Relaxed structures: AgAuAl2O4

Films of AgAuAl2O4 with (11-20) faces were cut to different thicknesses. Each has the bulk's composition, and bare surfaces. The in-plane lattice was held at the bulk's, and all atoms relaxed.

AgAuAl2O4 (P-6m2), relaxed in HSE06 (VASP):
{"group": "P-6m2", "cell": {"a": 2.899, "c": 12.185}, "sites": [["Ag", "1a", 0, 0, 0], ["Al", "2i", "2/3", "1/3", 0.2505], ["Au", "1d", "1/3", "2/3", 0.5], ["O", "2g", 0, 0, 0.1724], ["O", "2h", "1/3", "2/3", 0.3278]]}

The (11-20) surface of AgAuAl2O4 (P-6m2), 4.3 Å film, relaxed in r2SCAN (VASP):
24
Lattice="12.2419 0 0 0 5.0049 0 0 0 15.89" pbc="T T F"
Au 6.121 0.643 6.397
Ag 0 2.686 6.436
O 4.029 0.631 6.471
O 8.213 0.631 6.471
O 2.13 2.714 6.484
O 10.112 2.714 6.484
Al 3.088 4.168 6.68
Al 9.154 4.168 6.68
Ag 0 0.14 7.945
O 2.095 0.099 7.945
O 10.147 0.099 7.945
Al 3.076 1.671 7.945
Al 9.166 1.671 7.945
O 4.07 3.237 7.945
Au 6.121 3.187 7.945
O 8.172 3.237 7.945
Al 3.088 4.168 9.21
Al 9.154 4.168 9.21
O 4.029 0.631 9.419
O 8.213 0.631 9.419
O 2.13 2.714 9.406
O 10.112 2.714 9.406
Au 6.121 0.643 9.493
Ag 0 2.686 9.454

The (11-20) surface of AgAuAl2O4 (P-6m2), 4.3 Å film, relaxed in PBEsol (VASP):
24
Lattice="12.1795 0 0 0 5.0057 0 0 0 15.89" pbc="T T F"
Au 6.09 0.642 6.433
O 4.012 0.639 6.471
O 8.167 0.639 6.471
Ag 0 2.691 6.47
O 2.107 2.705 6.479
O 10.072 2.705 6.479
Al 3.068 4.168 6.672
Al 9.111 4.168 6.672
Ag 0 0.142 7.945
O 2.068 0.098 7.945
O 10.112 0.098 7.945
Al 3.057 1.67 7.945
Al 9.123 1.67 7.945
O 4.055 3.237 7.945
Au 6.09 3.188 7.945
O 8.125 3.237 7.945
Al 3.068 4.168 9.218
Al 9.111 4.168 9.218
O 4.012 0.639 9.419
O 8.167 0.639 9.419
Ag 0 2.691 9.42
O 2.107 2.705 9.411
O 10.072 2.705 9.411
Au 6.09 0.642 9.457

The (11-20) surface of AgAuAl2O4 (P-6m2), 4.3 Å film, relaxed in HSE06 (VASP):
24
Lattice="12.1852 0 0 0 5.0211 0 0 0 15.89" pbc="T T F"
Au 6.093 0.637 6.357
Ag 0 2.699 6.356
O 4.015 0.622 6.462
O 8.171 0.622 6.462
O 2.124 2.734 6.475
O 10.061 2.734 6.475
Al 3.078 4.182 6.683
Al 9.107 4.182 6.683
Ag 0 0.135 7.945
O 2.085 0.104 7.945
O 10.1 0.104 7.945
Al 3.064 1.678 7.945
Al 9.121 1.678 7.945
O 4.057 3.245 7.945
Au 6.093 3.197 7.945
O 8.128 3.245 7.945
Al 3.078 4.182 9.207
Al 9.107 4.182 9.207
O 4.015 0.622 9.428
O 8.171 0.622 9.428
O 2.124 2.734 9.415
O 10.061 2.734 9.415
Au 6.093 0.637 9.534
Ag 0 2.699 9.534

The (11-20) surface of AgAuAl2O4 (P-6m2), 5.8 Å film, relaxed in r2SCAN (VASP):
32
Lattice="12.2419 0 0 0 5.0049 0 0 0 17.3351" pbc="T T F"
O 4.025 0.602 6.426
Au 6.121 0.631 6.363
O 8.217 0.602 6.426
Ag 0 2.692 6.4
O 2.142 2.731 6.445
O 10.1 2.731 6.445
Al 3.082 4.168 6.826
Al 9.16 4.168 6.826
Al 3.086 1.664 7.661
Al 9.156 1.664 7.661
Ag 0 0.149 7.926
Au 6.121 3.192 7.917
O 2.083 0.135 7.955
O 10.159 0.135 7.955
O 4.054 3.217 8.001
O 8.188 3.217 8.001
O 4.054 0.714 9.334
O 8.188 0.714 9.334
Au 6.121 0.689 9.418
O 2.083 2.637 9.38
O 10.159 2.637 9.38
Ag 0 2.651 9.409
Al 3.086 4.167 9.675
Al 9.156 4.167 9.675
Al 3.082 1.666 10.509
Al 9.16 1.666 10.509
Ag 0 0.189 10.935
O 2.142 0.229 10.89
O 10.1 0.229 10.89
O 4.025 3.104 10.909
O 8.217 3.104 10.909
Au 6.121 3.134 10.973

The (11-20) surface of AgAuAl2O4 (P-6m2), 5.8 Å film, relaxed in PBEsol (VASP):
32
Lattice="12.1795 0 0 0 5.0057 0 0 0 17.3351" pbc="T T F"
O 4.006 0.615 6.428
Au 6.09 0.638 6.41
O 8.173 0.615 6.428
Ag 0 2.693 6.44
O 2.115 2.722 6.444
O 10.064 2.722 6.444
Al 3.064 4.168 6.811
Al 9.115 4.168 6.811
Al 3.062 1.666 7.686
Al 9.118 1.666 7.686
Ag 0 0.138 7.945
Au 6.09 3.2 7.929
O 2.064 0.119 7.971
O 10.115 0.119 7.971
O 4.037 3.226 8.006
O 8.143 3.226 8.006
O 4.037 0.723 9.329
O 8.143 0.723 9.329
Au 6.09 0.697 9.406
Ag 0 2.641 9.39
O 2.064 2.622 9.364
O 10.115 2.622 9.364
Al 3.062 4.169 9.649
Al 9.118 4.169 9.649
Al 3.064 1.666 10.524
Al 9.115 1.666 10.524
Ag 0 0.19 10.895
O 2.115 0.219 10.891
O 10.064 0.219 10.891
O 4.006 3.118 10.907
Au 6.09 3.14 10.926
O 8.173 3.118 10.907

The (11-20) surface of AgAuAl2O4 (P-6m2), 7.2 Å film, relaxed in r2SCAN (VASP):
40
Lattice="12.2419 0 0 0 5.0049 0 0 0 18.7801" pbc="T T F"
Au 6.121 0.675 6.385
Ag 0 2.652 6.409
O 4.018 0.638 6.467
O 8.224 0.638 6.467
O 2.132 2.705 6.479
O 10.11 2.705 6.479
Al 3.084 4.168 6.738
Al 9.158 4.168 6.738
Al 3.072 1.669 7.848
Al 9.17 1.669 7.848
Ag 0 0.082 7.906
Au 6.121 3.251 7.897
O 2.096 0.062 7.964
O 10.146 0.062 7.964
O 4.047 3.276 7.977
O 8.195 3.276 7.977
O 4.009 0.806 9.39
Au 6.121 0.771 9.39
O 8.233 0.806 9.39
O 2.125 2.532 9.39
O 10.117 2.532 9.39
Ag 0 2.567 9.39
Al 3.067 4.172 9.39
Al 9.175 4.172 9.39
O 2.096 0.062 10.816
O 10.146 0.062 10.816
O 4.047 3.276 10.803
O 8.195 3.276 10.803
Ag 0 0.082 10.874
Al 3.072 1.669 10.932
Al 9.17 1.669 10.932
Au 6.121 3.251 10.883
Al 3.084 4.168 12.043
Al 9.158 4.168 12.043
O 4.018 0.638 12.313
O 8.224 0.638 12.313
O 2.132 2.705 12.301
O 10.11 2.705 12.301
Au 6.121 0.675 12.396
Ag 0 2.652 12.371

The (11-20) surface of AgAuAl2O4 (P-6m2), 7.2 Å film, relaxed in PBEsol (VASP):
40
Lattice="12.1795 0 0 0 5.0057 0 0 0 18.7801" pbc="T T F"
Au 6.09 0.674 6.428
O 4.003 0.646 6.462
O 8.176 0.646 6.462
Ag 0 2.659 6.451
O 2.109 2.698 6.471
O 10.071 2.698 6.471
Al 3.065 4.168 6.724
Al 9.114 4.168 6.724
Al 3.053 1.669 7.845
Al 9.127 1.669 7.845
Ag 0 0.081 7.927
Au 6.09 3.251 7.914
O 2.072 0.062 7.961
O 10.108 0.062 7.961
O 4.031 3.276 7.975
O 8.148 3.276 7.975
O 3.991 0.808 9.39
Au 6.09 0.771 9.39
O 8.188 0.808 9.39
O 2.103 2.53 9.39
O 10.077 2.53 9.39
Ag 0 2.567 9.39
Al 3.047 4.172 9.39
Al 9.133 4.172 9.39
O 2.072 0.062 10.819
O 10.108 0.062 10.819
O 4.031 3.276 10.805
O 8.148 3.276 10.805
Ag 0 0.081 10.853
Al 3.053 1.669 10.935
Al 9.127 1.669 10.935
Au 6.09 3.251 10.866
Al 3.065 4.168 12.056
Al 9.114 4.168 12.056
O 4.003 0.646 12.318
O 8.176 0.646 12.318
Ag 0 2.659 12.329
O 2.109 2.698 12.309
O 10.071 2.698 12.309
Au 6.09 0.674 12.352

The (11-20) surface of AgAuAl2O4 (P-6m2), 7.2 Å film, relaxed in HSE06 (VASP):
40
Lattice="12.1852 0 0 0 5.0211 0 0 0 18.7801" pbc="T T F"
Au 6.093 0.672 6.336
Ag 0 2.665 6.312
O 4.002 0.632 6.454
O 8.183 0.632 6.454
O 2.129 2.725 6.466
O 10.057 2.725 6.466
Al 3.075 4.182 6.741
Al 9.11 4.182 6.741
Al 3.062 1.675 7.842
Al 9.123 1.675 7.842
Ag 0 0.078 7.88
Au 6.093 3.262 7.887
O 2.086 0.064 7.962
O 10.099 0.064 7.962
O 4.037 3.284 7.975
O 8.149 3.284 7.975
O 4 0.804 9.39
Au 6.093 0.773 9.39
O 8.185 0.804 9.39
O 2.114 2.544 9.39
O 10.071 2.544 9.39
Ag 0 2.574 9.39
Al 3.056 4.186 9.39
Al 9.13 4.186 9.39
O 2.086 0.064 10.818
O 10.099 0.064 10.818
O 4.037 3.284 10.805
O 8.149 3.284 10.805
Ag 0 0.078 10.9
Al 3.062 1.675 10.938
Al 9.123 1.675 10.938
Au 6.093 3.262 10.893
Al 3.075 4.182 12.039
Al 9.11 4.182 12.039
O 4.002 0.632 12.326
O 8.183 0.632 12.326
O 2.129 2.725 12.314
O 10.057 2.725 12.314
Au 6.093 0.672 12.444
Ag 0 2.665 12.468
